Relaxed structures: TiCoAl2

In TiCoAl2, every Ti atom was replaced by Cu, Nb or Ta. Each began in the structure of TiCoAl2, and the atoms and the lattice relaxed within its symmetry.

CuCoAl2 (P4/mmm), held on the lattice of TiCoAl2, spin-polarized, relaxed in PBEsol (VASP):
{"group": "P4/mmm", "cell": {"a": 3.77, "c": 3.838}, "sites": [["Al", "2e", 0, 0.5, 0.5], ["Co", "1a", 0, 0, 0], ["Cu", "1c", 0.5, 0.5, 0]]}
